Relaxed structures: Ti3NbN4

In Ti3NbN4, every Ti atom was replaced by Cr or Hf. Each began in the structure of Ti3NbN4, and the atoms and the lattice relaxed within its symmetry.

Cr3NbN4 (P4/mmm), held on the lattice of Ti3NbN4, spin-polarized, relaxed in PBE (Quantum ESPRESSO) (doubtful):
{"group": "P4/mmm", "cell": {"a": 3.042, "c": 8.574}, "sites": [["Cr", "1c", 0.5, 0.5, 0], ["Cr", "2g", 0, 0, 0.2318], ["N", "1a", 0, 0, 0], ["N", "1b", 0, 0, 0.5], ["N", "2h", 0.5, 0.5, 0.2424], ["Nb", "1d", 0.5, 0.5, 0.5]]}
